Relaxed structures: C10H12N2O8S2

Hydrostatic pressure was applied to C10H12N2O8S2. The atoms and the lattice relaxed at each pressure.

C10H12N2O8S2 (P-1), relaxed in r2SCAN+rVV10:
{"group": "P-1", "cell": {"a": 6.792, "b": 6.882, "c": 7.87, "alpha": 71.52, "beta": 87.65, "gamma": 78.3}, "sites": [["C", "2i", 0.0347, 0.2371, 0.0248], ["C", "2i", 0.0543, 0.2581, 0.367], ["C", "2i", 0.1174, 0.7835, 0.6931], ["C", "2i", 0.127, 0.795, 0.8657], ["C", "2i", 0.2126, 0.2879, 0.2527], ["H", "2i", 0.0382, 0.2326, 0.8884], ["H", "2i", 0.0658, 0.2667, 0.501], ["H", "2i", 0.243, 0.807, 0.605], ["H", "2i", 0.2589, 0.8268, 0.9152], ["H", "2i", 0.315, 0.3092, 0.9997], ["H", "2i", 0.351, 0.3225, 0.2867], ["N", "2i", 0.1975, 0.2783, 0.0863], ["O", "2i", 0.2416, 0.794, 0.2886], ["O", "2i", 0.4313, 0.0964, 0.7531], ["O", "2i", 0.4508, 0.4084, 0.5274], ["O", "2i", 0.4853, 0.3898, 0.845], ["S", "2i", 0.4563, 0.7399, 0.2712]]}

C10H12N2O8S2 (P-1), relaxed in HSE06+D3(BJ):
{"group": "P-1", "cell": {"a": 6.784, "b": 7.056, "c": 7.932, "alpha": 70.77, "beta": 87.75, "gamma": 79.47}, "sites": [["C", "2i", 0.0352, 0.2373, 0.0241], ["C", "2i", 0.0572, 0.2566, 0.3623], ["C", "2i", 0.1144, 0.7865, 0.6955], ["C", "2i", 0.1255, 0.7967, 0.8663], ["C", "2i", 0.2143, 0.2881, 0.2476], ["H", "2i", 0.0372, 0.2336, 0.8889], ["H", "2i", 0.0693, 0.2648, 0.495], ["H", "2i", 0.239, 0.8118, 0.6068], ["H", "2i", 0.2575, 0.8296, 0.9142], ["H", "2i", 0.3151, 0.3099, 0.9962], ["H", "2i", 0.3523, 0.3243, 0.2807], ["N", "2i", 0.1979, 0.2794, 0.0834], ["O", "2i", 0.2441, 0.7885, 0.2936], ["O", "2i", 0.4307, 0.1009, 0.7445], ["O", "2i", 0.4534, 0.4111, 0.5248], ["O", "2i", 0.4859, 0.3804, 0.8414], ["S", "2i", 0.457, 0.7393, 0.2766]]}

C10H12N2O8S2 (P-1), at 0.5 GPa, relaxed in r2SCAN+D3(BJ):
{"group": "P-1", "cell": {"a": 6.731, "b": 6.833, "c": 7.836, "alpha": 71.98, "beta": 87.69, "gamma": 77.86}, "sites": [["C", "2i", 0.0331, 0.2366, 0.0246], ["C", "2i", 0.0519, 0.259, 0.368], ["C", "2i", 0.1197, 0.7858, 0.6921], ["C", "2i", 0.1288, 0.7978, 0.8653], ["C", "2i", 0.2107, 0.2904, 0.2533], ["H", "2i", 0.0369, 0.2317, 0.888], ["H", "2i", 0.0629, 0.2682, 0.5024], ["H", "2i", 0.2455, 0.8114, 0.6037], ["H", "2i", 0.2605, 0.832, 0.9145], ["H", "2i", 0.3138, 0.3127, 0.9998], ["H", "2i", 0.349, 0.3271, 0.2871], ["N", "2i", 0.196, 0.2803, 0.0864], ["O", "2i", 0.2399, 0.7967, 0.2883], ["O", "2i", 0.4292, 0.0972, 0.7519], ["O", "2i", 0.4497, 0.409, 0.5272], ["O", "2i", 0.4849, 0.3915, 0.8454], ["S", "2i", 0.4567, 0.7399, 0.2713]]}

C10H12N2O8S2 (P-1), at 0.5 GPa, relaxed in rVV10:
{"group": "P-1", "cell": {"a": 6.694, "b": 6.905, "c": 7.918, "alpha": 72.44, "beta": 87.8, "gamma": 77.53}, "sites": [["C", "2i", 0.0295, 0.2359, 0.0285], ["C", "2i", 0.0497, 0.2615, 0.3698], ["C", "2i", 0.1232, 0.7852, 0.6891], ["C", "2i", 0.1328, 0.7989, 0.8609], ["C", "2i", 0.2093, 0.2937, 0.255], ["H", "2i", 0.0326, 0.2296, 0.8928], ["H", "2i", 0.061, 0.2722, 0.5032], ["H", "2i", 0.2493, 0.8115, 0.6005], ["H", "2i", 0.2654, 0.8352, 0.9089], ["H", "2i", 0.3127, 0.3135, 0.0022], ["H", "2i", 0.3486, 0.3317, 0.2885], ["N", "2i", 0.1939, 0.282, 0.0889], ["O", "2i", 0.2334, 0.8006, 0.2876], ["O", "2i", 0.4283, 0.0957, 0.7518], ["O", "2i", 0.4475, 0.408, 0.5278], ["O", "2i", 0.4869, 0.3893, 0.8488], ["S", "2i", 0.4544, 0.7423, 0.2698]]}

C10H12N2O8S2 (P-1), at 0.5 GPa, relaxed in r2SCAN+rVV10:
{"group": "P-1", "cell": {"a": 6.696, "b": 6.798, "c": 7.803, "alpha": 87.33, "beta": 72.14, "gamma": 78.57}, "sites": [["C", "2i", 0.2087, 0.8735, 0.1303], ["C", "2i", 0.218, 0.8779, 0.3055], ["C", "2i", 0.2396, 0.0391, 0.0241], ["C", "2i", 0.2555, 0.0487, 0.3719], ["C", "2i", 0.2832, 0.2112, 0.261], ["H", "2i", 0.1809, 0.7421, 0.0759], ["H", "2i", 0.1959, 0.7486, 0.3906], ["H", "2i", 0.2378, 0.0467, 0.8858], ["H", "2i", 0.2622, 0.056, 0.5081], ["H", "2i", 0.3084, 0.3209, 0.0074], ["H", "2i", 0.3131, 0.3499, 0.3001], ["N", "2i", 0.2768, 0.2009, 0.0919], ["O", "2i", 0.09, 0.4346, 0.7595], ["O", "2i", 0.208, 0.7595, 0.7118], ["O", "2i", 0.3968, 0.4862, 0.847], ["O", "2i", 0.4058, 0.4512, 0.5297], ["S", "2i", 0.2603, 0.5453, 0.7317]]}

C10H12N2O8S2 (P-1), at 0.5 GPa, relaxed in HSE06+D3(BJ):
{"group": "P-1", "cell": {"a": 6.715, "b": 6.954, "c": 7.876, "alpha": 71.33, "beta": 87.79, "gamma": 78.7}, "sites": [["C", "2i", 0.0334, 0.237, 0.0239], ["C", "2i", 0.0538, 0.2583, 0.3645], ["C", "2i", 0.1178, 0.7874, 0.694], ["C", "2i", 0.128, 0.7988, 0.8658], ["C", "2i", 0.2119, 0.2911, 0.2493], ["H", "2i", 0.0361, 0.2327, 0.888], ["H", "2i", 0.0652, 0.2673, 0.498], ["H", "2i", 0.2431, 0.8144, 0.6051], ["H", "2i", 0.26, 0.8339, 0.914], ["H", "2i", 0.3142, 0.313, 0.9968], ["H", "2i", 0.3503, 0.3287, 0.2827], ["N", "2i", 0.1963, 0.2812, 0.084], ["O", "2i", 0.2413, 0.7922, 0.2924], ["O", "2i", 0.4298, 0.0996, 0.7453], ["O", "2i", 0.4521, 0.4113, 0.525], ["O", "2i", 0.4852, 0.3839, 0.8424], ["S", "2i", 0.4569, 0.7398, 0.2757]]}

C10H12N2O8S2 (P-1), at 1 GPa, relaxed in r2SCAN+D3(BJ):
{"group": "P-1", "cell": {"a": 6.693, "b": 6.743, "c": 7.784, "alpha": 72.52, "beta": 87.69, "gamma": 77.43}, "sites": [["C", "2i", 0.0326, 0.2371, 0.024], ["C", "2i", 0.0499, 0.2591, 0.3701], ["C", "2i", 0.1219, 0.7859, 0.6916], ["C", "2i", 0.1301, 0.7978, 0.8659], ["C", "2i", 0.2097, 0.2906, 0.2555], ["H", "2i", 0.0371, 0.2325, 0.8864], ["H", "2i", 0.0603, 0.2683, 0.5055], ["H", "2i", 0.2485, 0.8122, 0.6034], ["H", "2i", 0.262, 0.8322, 0.9162], ["H", "2i", 0.3141, 0.3139, 0.0009], ["H", "2i", 0.3487, 0.3268, 0.2904], ["N", "2i", 0.1956, 0.2808, 0.0874], ["O", "2i", 0.2381, 0.7988, 0.2882], ["O", "2i", 0.4292, 0.0953, 0.7529], ["O", "2i", 0.4489, 0.4089, 0.5275], ["O", "2i", 0.4848, 0.3945, 0.8468], ["S", "2i", 0.4562, 0.7405, 0.2705]]}

C10H12N2O8S2 (P-1), at 1 GPa, relaxed in rVV10:
{"group": "P-1", "cell": {"a": 6.659, "b": 6.811, "c": 7.864, "alpha": 73.04, "beta": 87.87, "gamma": 77.22}, "sites": [["C", "2i", 0.0291, 0.2363, 0.0278], ["C", "2i", 0.0482, 0.2613, 0.372], ["C", "2i", 0.125, 0.7857, 0.6885], ["C", "2i", 0.1341, 0.7991, 0.8618], ["C", "2i", 0.2088, 0.2934, 0.2574], ["H", "2i", 0.0325, 0.2304, 0.891], ["H", "2i", 0.0592, 0.2716, 0.5066], ["H", "2i", 0.2519, 0.8128, 0.6001], ["H", "2i", 0.2672, 0.8354, 0.9108], ["H", "2i", 0.3133, 0.3147, 0.0034], ["H", "2i", 0.3489, 0.3308, 0.292], ["N", "2i", 0.1938, 0.2822, 0.0899], ["O", "2i", 0.2322, 0.8025, 0.2875], ["O", "2i", 0.4278, 0.0942, 0.7522], ["O", "2i", 0.4464, 0.408, 0.5279], ["O", "2i", 0.4866, 0.3923, 0.8499], ["S", "2i", 0.4546, 0.7426, 0.2693]]}

C10H12N2O8S2 (P-1), at 1 GPa, relaxed in r2SCAN+rVV10:
{"group": "P-1", "cell": {"a": 6.691, "b": 6.708, "c": 7.763, "alpha": 87.65, "beta": 72.63, "gamma": 77.51}, "sites": [["C", "2i", 0.2031, 0.8701, 0.1332], ["C", "2i", 0.2146, 0.8774, 0.3084], ["C", "2i", 0.2375, 0.0337, 0.0237], ["C", "2i", 0.2585, 0.049, 0.3716], ["C", "2i", 0.2895, 0.2096, 0.2574], ["H", "2i", 0.1698, 0.7381, 0.0817], ["H", "2i", 0.1888, 0.7501, 0.3962], ["H", "2i", 0.2335, 0.0388, 0.8854], ["H", "2i", 0.2673, 0.0589, 0.5077], ["H", "2i", 0.3135, 0.3154, 0.0023], ["H", "2i", 0.3244, 0.3489, 0.2935], ["N", "2i", 0.2802, 0.1964, 0.0885], ["O", "2i", 0.0933, 0.4301, 0.755], ["O", "2i", 0.2016, 0.7618, 0.7123], ["O", "2i", 0.3962, 0.485, 0.8476], ["O", "2i", 0.4083, 0.449, 0.5281], ["S", "2i", 0.2595, 0.5441, 0.7306]]}

C10H12N2O8S2 (P-1), at 1 GPa, relaxed in HSE06+D3(BJ):
{"group": "P-1", "cell": {"a": 6.684, "b": 6.836, "c": 7.817, "alpha": 71.96, "beta": 87.84, "gamma": 78.34}, "sites": [["C", "2i", 0.0329, 0.2369, 0.0234], ["C", "2i", 0.0513, 0.2584, 0.3668], ["C", "2i", 0.1205, 0.7874, 0.6937], ["C", "2i", 0.1296, 0.7988, 0.8669], ["C", "2i", 0.2106, 0.2909, 0.2521], ["H", "2i", 0.0363, 0.2328, 0.8863], ["H", "2i", 0.062, 0.2674, 0.5015], ["H", "2i", 0.2467, 0.8149, 0.6052], ["H", "2i", 0.2619, 0.8338, 0.9163], ["H", "2i", 0.3144, 0.3135, 0.9985], ["H", "2i", 0.3497, 0.3279, 0.2868], ["N", "2i", 0.1958, 0.2812, 0.0854], ["O", "2i", 0.2398, 0.7944, 0.2917], ["O", "2i", 0.43, 0.0964, 0.7461], ["O", "2i", 0.4513, 0.4109, 0.5251], ["O", "2i", 0.4844, 0.387, 0.8437], ["S", "2i", 0.4567, 0.7407, 0.2748]]}

C10H12N2O8S2 (P-1), at 1.5 GPa, relaxed in r2SCAN+D3(BJ):
{"group": "P-1", "cell": {"a": 6.542, "b": 6.745, "c": 7.726, "alpha": 87.32, "beta": 73.1, "gamma": 78.5}, "sites": [["C", "2i", 0.2079, 0.8714, 0.1277], ["C", "2i", 0.2166, 0.8734, 0.305], ["C", "2i", 0.2404, 0.0389, 0.0225], ["C", "2i", 0.2557, 0.0438, 0.3743], ["C", "2i", 0.2839, 0.2087, 0.2644], ["H", "2i", 0.1796, 0.7401, 0.0713], ["H", "2i", 0.1929, 0.7427, 0.389], ["H", "2i", 0.2398, 0.048, 0.8827], ["H", "2i", 0.2622, 0.0493, 0.512], ["H", "2i", 0.3114, 0.3218, 0.0097], ["H", "2i", 0.3129, 0.3478, 0.3059], ["N", "2i", 0.2783, 0.2004, 0.0933], ["O", "2i", 0.0856, 0.4354, 0.7592], ["O", "2i", 0.2076, 0.7616, 0.7109], ["O", "2i", 0.4005, 0.4857, 0.8484], ["O", "2i", 0.4047, 0.4507, 0.53], ["S", "2i", 0.2597, 0.5459, 0.7318]]}

C10H12N2O8S2 (P-1), at 1.5 GPa, relaxed in rVV10:
{"group": "P-1", "cell": {"a": 6.64, "b": 6.718, "c": 7.824, "alpha": 73.49, "beta": 87.94, "gamma": 77.09}, "sites": [["C", "2i", 0.0282, 0.2372, 0.0269], ["C", "2i", 0.0475, 0.2614, 0.3735], ["C", "2i", 0.1264, 0.7855, 0.6882], ["C", "2i", 0.1354, 0.7984, 0.8627], ["C", "2i", 0.2086, 0.2932, 0.259], ["H", "2i", 0.0313, 0.2318, 0.8893], ["H", "2i", 0.0588, 0.2716, 0.5089], ["H", "2i", 0.2536, 0.8129, 0.5999], ["H", "2i", 0.2692, 0.8343, 0.9124], ["H", "2i", 0.3134, 0.3155, 0.0041], ["H", "2i", 0.3496, 0.3294, 0.2942], ["N", "2i", 0.1936, 0.2825, 0.0904], ["O", "2i", 0.2311, 0.8032, 0.2873], ["O", "2i", 0.4285, 0.091, 0.7525], ["O", "2i", 0.446, 0.4076, 0.5281], ["O", "2i", 0.4859, 0.3945, 0.8508], ["S", "2i", 0.4543, 0.7432, 0.2688]]}

C10H12N2O8S2 (P-1), at 2 GPa, relaxed in r2SCAN+D3(BJ):
{"group": "P-1", "cell": {"a": 6.455, "b": 6.738, "c": 7.69, "alpha": 87.23, "beta": 73.29, "gamma": 78.43}, "sites": [["C", "2i", 0.2075, 0.8718, 0.1264], ["C", "2i", 0.2169, 0.871, 0.3045], ["C", "2i", 0.2403, 0.0405, 0.0224], ["C", "2i", 0.2569, 0.0401, 0.3758], ["C", "2i", 0.2848, 0.2065, 0.2672], ["H", "2i", 0.1787, 0.7415, 0.0685], ["H", "2i", 0.1926, 0.7389, 0.3873], ["H", "2i", 0.2395, 0.0519, 0.8821], ["H", "2i", 0.2641, 0.0432, 0.5141], ["H", "2i", 0.3122, 0.3234, 0.0127], ["H", "2i", 0.3134, 0.3451, 0.3106], ["N", "2i", 0.2788, 0.2008, 0.0952], ["O", "2i", 0.0822, 0.4361, 0.7618], ["O", "2i", 0.2069, 0.7621, 0.7115], ["O", "2i", 0.4031, 0.4858, 0.8496], ["O", "2i", 0.4039, 0.4504, 0.5309], ["S", "2i", 0.2591, 0.5463, 0.7333]]}

C10H12N2O8S2 (P-1), at 2 GPa, relaxed in rVV10:
{"group": "P-1", "cell": {"a": 6.617, "b": 6.641, "c": 7.78, "alpha": 73.97, "beta": 87.88, "gamma": 76.96}, "sites": [["C", "2i", 0.0287, 0.2376, 0.0261], ["C", "2i", 0.0462, 0.2606, 0.3754], ["C", "2i", 0.1277, 0.7862, 0.688], ["C", "2i", 0.1359, 0.7984, 0.8637], ["C", "2i", 0.2085, 0.2924, 0.2611], ["H", "2i", 0.0325, 0.2332, 0.8874], ["H", "2i", 0.0566, 0.27, 0.512], ["H", "2i", 0.2559, 0.8142, 0.6002], ["H", "2i", 0.2698, 0.8338, 0.9148], ["H", "2i", 0.3149, 0.3164, 0.0051], ["H", "2i", 0.35, 0.3275, 0.2979], ["N", "2i", 0.1944, 0.2824, 0.0912], ["O", "2i", 0.2303, 0.8038, 0.2878], ["O", "2i", 0.4283, 0.0898, 0.7532], ["O", "2i", 0.4455, 0.4072, 0.5286], ["O", "2i", 0.4861, 0.3971, 0.8519], ["S", "2i", 0.4541, 0.743, 0.2684]]}

C10H12N2O8S2 (P-1), at 2 GPa, relaxed in HSE06+D3(BJ):
{"group": "P-1", "cell": {"a": 6.6, "b": 6.679, "c": 7.71, "alpha": 87.64, "beta": 72.93, "gamma": 78.34}, "sites": [["C", "2i", 0.2035, 0.8696, 0.1286], ["C", "2i", 0.2138, 0.8738, 0.305], ["C", "2i", 0.2389, 0.0355, 0.0215], ["C", "2i", 0.2582, 0.0443, 0.3714], ["C", "2i", 0.2892, 0.2074, 0.2594], ["H", "2i", 0.1706, 0.7379, 0.0746], ["H", "2i", 0.1865, 0.7444, 0.3908], ["H", "2i", 0.2365, 0.0426, 0.8821], ["H", "2i", 0.2663, 0.051, 0.5087], ["H", "2i", 0.3145, 0.3181, 0.0045], ["H", "2i", 0.3226, 0.3467, 0.2991], ["N", "2i", 0.2813, 0.1972, 0.0895], ["O", "2i", 0.0877, 0.4336, 0.7504], ["O", "2i", 0.2055, 0.7616, 0.7087], ["O", "2i", 0.3932, 0.4843, 0.8466], ["O", "2i", 0.4082, 0.4515, 0.5268], ["S", "2i", 0.2581, 0.5447, 0.7276]]}
